Relaxed structures: Na2LiScCl6

In Na2LiScCl6, one Na atom in 6 (site 2 of 2) was replaced by Sr or Cd. All runs used one cell of 30 atoms, in which the atoms and the lattice relaxed.

Na2LiScCl6 (R3), relaxed in r2SCAN+rVV10:
{"group": "R3", "cell": {"a": 6.671, "c": 17.488}, "sites": [["Cl", "9b", 0.0012, 0.386, 0.443], ["Cl", "9b", 0.0554, 0.7063, 0.2781], ["Li", "3a", 0, 0, 0.2073], ["Na", "3a", 0, 0, 0.0003], ["Na", "3a", 0, 0, 0.494], ["Sc", "3a", 0, 0, 0.6985]]}

Sr substituting for Na (site 2 of 2) in Na2LiScCl6 (R3), 1 in 6, spin-polarized, relaxed in r2SCAN:
30
Lattice="-6.7814 0 0 3.3907 -5.8729 0 0 0 17.739" pbc="T T T"
Na 0 0 -0.001
Cl -2.185 -3.577 0.944
Cl -5.396 -2.192 0.944
Cl -2.591 -0.104 0.944
Li 0 -3.915 2.199
Na -3.391 -1.958 2.994
Cl -1.268 -5.594 3.959
Cl 2.088 -4.174 3.959
Cl -0.82 -1.978 3.959
Sc 0 0 5.243
Na 0 -3.915 5.783
Cl -2.556 -4.016 6.912
Cl -5.591 -1.652 6.912
Cl -2.025 -0.205 6.912
Li -3.391 -1.958 7.959
Sr 0 0 9.048
Cl -4.741 -3.487 9.897
Cl -1.391 -2.362 9.897
Cl -4.04 -0.023 9.897
Sc 0 -3.915 11.371
Na -3.391 -1.958 11.976
Cl 1.265 -5.538 12.814
Cl -2.037 -4.199 12.814
Cl 0.773 -2.009 12.814
Li 0 0 14.178
Na 0 -3.915 14.957
Cl -4.16 -3.899 15.795
Cl -1.324 -1.653 15.795
Cl -4.688 -0.32 15.795
Sc -3.391 -1.958 17.17

Sr substituting for Na (site 2 of 2) in Na2LiScCl6 (R3), 1 in 6, spin-polarized, relaxed in PBEsol:
30
Lattice="-6.7479 0 0 3.374 -5.8439 0 0 0 17.4633" pbc="T T T"
Na 0 0 0.027
Cl -2.154 -3.541 0.927
Cl -5.364 -2.208 0.927
Cl -2.604 -0.095 0.927
Li 0 -3.896 2.141
Na -3.374 -1.948 2.975
Cl -1.289 -5.533 3.9
Cl 2.063 -4.193 3.9
Cl -0.774 -1.961 3.9
Sc 0 0 5.18
Na 0 -3.896 5.762
Cl -2.586 -4.005 6.814
Cl -5.549 -1.602 6.814
Cl -1.986 -0.237 6.814
Li -3.374 -1.948 7.947
Sr 0 0 8.959
Cl -4.721 -3.448 9.7
Cl -1.401 -2.364 9.7
Cl -4 -0.031 9.7
Sc 0 -3.896 11.156
Na -3.374 -1.948 11.86
Cl 1.291 -5.483 12.571
Cl -2.02 -4.22 12.571
Cl 0.729 -1.984 12.571
Li 0 0 13.974
Na 0 -3.896 14.746
Cl -4.112 -3.886 15.514
Cl -1.326 -1.618 15.514
Cl -4.683 -0.34 15.514
Sc -3.374 -1.948 16.886

Sr substituting for Na (site 2 of 2) in Na2LiScCl6 (R3), 1 in 6, spin-polarized, relaxed in r2SCAN+rVV10:
30
Lattice="-6.7398 0 0 3.3699 -5.8368 0 0 0 17.5191" pbc="T T T"
Na 0 0 0.006
Cl -2.165 -3.565 0.936
Cl -5.375 -2.18 0.936
Cl -2.57 -0.092 0.936
Li 0 -3.891 2.193
Na -3.37 -1.946 2.965
Cl -1.253 -5.558 3.9
Cl 2.07 -4.143 3.9
Cl -0.816 -1.973 3.9
Sc 0 0 5.181
Na 0 -3.891 5.736
Cl -2.538 -3.989 6.832
Cl -5.556 -1.644 6.832
Cl -2.016 -0.203 6.832
Li -3.37 -1.946 7.902
Sr 0 0 8.981
Cl -4.714 -3.439 9.749
Cl -1.405 -2.363 9.749
Cl -3.991 -0.035 9.749
Sc 0 -3.891 11.215
Na -3.37 -1.946 11.848
Cl 1.277 -5.507 12.643
Cl -2.038 -4.189 12.643
Cl 0.761 -1.978 12.643
Li 0 0 14.022
Na 0 -3.891 14.774
Cl -4.138 -3.882 15.578
Cl -1.308 -1.642 15.578
Cl -4.663 -0.312 15.578
Sc -3.37 -1.946 16.954

Cd substituting for Na (site 2 of 2) in Na2LiScCl6 (R3), 1 in 6, spin-polarized, relaxed in r2SCAN:
30
Lattice="-6.7598 0 0 3.3799 -5.8541 0 0 0 17.6445" pbc="T T T"
Cl -2.185 -3.564 0.966
Cl -5.374 -2.18 0.966
Cl -2.581 -0.11 0.966
Li 0 -3.903 2.16
Na -3.38 -1.951 3.048
Cl -1.321 -5.552 3.943
Cl 2.089 -4.222 3.943
Cl -0.768 -1.934 3.943
Sc 0 0 5.293
Na 0 -3.903 5.852
Cl -2.588 -4.014 6.828
Cl -5.562 -1.606 6.828
Cl -1.989 -0.234 6.828
Li -3.38 -1.951 8.02
Cd 0 0 9.155
Cl -0.613 -5.848 9.825
Cl 1.991 -3.461 9.825
Cl -1.378 -2.399 9.825
Sc 0 -3.903 11.225
Na -3.38 -1.951 11.802
Cl 1.223 -5.507 12.741
Cl -2.001 -4.16 12.741
Cl 0.778 -2.042 12.741
Li 0 0 13.95
Na 0 -3.903 14.826
Cl -4.149 -3.881 15.726
Cl -1.324 -1.653 15.726
Cl -4.666 -0.32 15.726
Sc -3.38 -1.951 17.08
Na 0 0 17.633

Cd substituting for Na (site 2 of 2) in Na2LiScCl6 (R3), 1 in 6, spin-polarized, relaxed in PBEsol:
30
Lattice="-6.7164 0 0 3.3582 -5.8165 0 0 0 17.4436" pbc="T T T"
Na 0 0 0.029
Cl -2.145 -3.518 0.943
Cl -5.332 -2.2 0.943
Cl -2.597 -0.099 0.943
Li 0 -3.878 2.173
Na -3.358 -1.939 3.037
Cl -1.321 -5.484 3.88
Cl 2.051 -4.219 3.88
Cl -0.73 -1.93 3.88
Sc 0 0 5.222
Na 0 -3.878 5.839
Cl -2.607 -3.982 6.75
Cl -5.504 -1.568 6.75
Cl -1.964 -0.266 6.75
Li -3.358 -1.939 7.993
Cd 0 0 9.012
Cl -0.643 -5.809 9.696
Cl 1.994 -3.469 9.696
Cl -1.351 -2.355 9.696
Sc 0 -3.878 11.092
Na -3.358 -1.939 11.703
Cl 1.228 -5.458 12.584
Cl -1.983 -4.151 12.584
Cl 0.754 -2.024 12.584
Li 0 0 13.82
Na 0 -3.878 14.683
Cl -4.088 -3.864 15.523
Cl -1.326 -1.609 15.523
Cl -4.66 -0.344 15.523
Sc -3.358 -1.939 16.875

Cd substituting for Na (site 2 of 2) in Na2LiScCl6 (R3), 1 in 6, spin-polarized, relaxed in r2SCAN+rVV10:
30
Lattice="-6.7128 0 0 3.3564 -5.8134 0 0 0 17.4373" pbc="T T T"
Na 0 0 0
Cl -2.161 -3.548 0.956
Cl -5.348 -2.168 0.956
Cl -2.56 -0.098 0.956
Li 0 -3.876 2.176
Na -3.356 -1.938 3.02
Cl -1.302 -5.51 3.883
Cl 2.067 -4.185 3.883
Cl -0.765 -1.931 3.883
Sc 0 0 5.232
Na 0 -3.876 5.804
Cl -2.567 -3.978 6.756
Cl -5.517 -1.601 6.756
Cl -1.984 -0.235 6.756
Li -3.356 -1.938 7.954
Cd 0 0 9.078
Cl -4.731 -3.429 9.682
Cl -1.377 -2.383 9.682
Cl -3.961 -0.002 9.682
Sc 0 -3.876 11.086
Na -3.356 -1.938 11.67
Cl 1.225 -5.478 12.585
Cl -2 -4.136 12.585
Cl 0.775 -2.013 12.585
Li 0 0 13.825
Na 0 -3.876 14.649
Cl -4.123 -3.864 15.521
Cl -1.305 -1.638 15.521
Cl -4.641 -0.311 15.521
Sc -3.356 -1.938 16.876
